Computed properties of TaGaSCl4 (C2)

TaGaSCl4 was built from TaGaOCl4 (C2) by replacing O by S.

Structure relaxed by r2SCAN+rVV10 in our DFT code. Also run on that structure: the hybrid HSE06 (our DFT code) and LDA (GPAW). Relaxed separately: rVV10 (our DFT code).

Computing times, on virtual CPUs of a shared AMD EPYC server
Method | k-points | One run
r2SCAN+rVV10 (our DFT code) | 8×8×4 | 1.9 min on 1 CPU
rVV10 (our DFT code) | 8×8×4 | 60 s on 1 CPU
LDA (GPAW) | 8×8×4 | not given
r2SCAN (VASP) | 8×8×4 | not given
HSE06 (our DFT code) | 4×4×2 | 68 s on 1 CPU
One run is the wall time to compute the 7-atom cell from scratch, at fixed geometry with those k-points, plus any analysis of its bands, orbitals and charges, which differs between methods.

The cell's proportions changed by 71% as it relaxed. A machine-learned potential finds that this structure, once disturbed, distorts and gains at least 11 meV per atom. The formation energy's elemental references include the S8 molecule.

The crystal is monoclinic (C2). Its primitive cell in extended XYZ format, in Å:
7
Lattice="5.4927 -2.6853 -0.5284 5.4927 2.6853 -0.5284 -2.1255 0 6.2676" pbc="T T T"
S 4.43 -1.995 2.605
Cl 6.305 0.628 1.221
Cl 2.555 0.628 3.99
Cl 5.77 0.748 4.444
Cl 3.09 0.748 0.767
Ga 5.493 2.667 -0.528
Ta 4.43 0.17 2.605

Ta has 4 Cl at 2.35 to 2.38 and 1 S at 2.16 Å.

Band gap (eV): r2SCAN+rVV10 gives 2.27, HSE06 gives 2.88, rVV10 gives 2.16, LDA gives 1.93
Formation energy (eV/atom): r2SCAN+rVV10 gives −1.279, rVV10 gives −1.279
Volume per atom (Å³): r2SCAN+rVV10 gives 25.55, rVV10 gives 25.93
Bulk modulus (GPa): rVV10 gives 19
Harmonic-mean electron mass (m_e): r2SCAN+rVV10 gives 1.799
Harmonic-mean hole mass (m_e): r2SCAN+rVV10 gives 0.64, rVV10 gives 0.70
Shear modulus (GPa): rVV10 gives 7

In r2SCAN+rVV10 the gap is indirect; the valence edge is mainly Ga s, S p and Cl p; the conduction edge is mainly Ta d.

At 0 K, r2SCAN+rVV10 finds a vibration that is very soft or unstable, though rVV10 finds no imaginary vibration at the zone centre.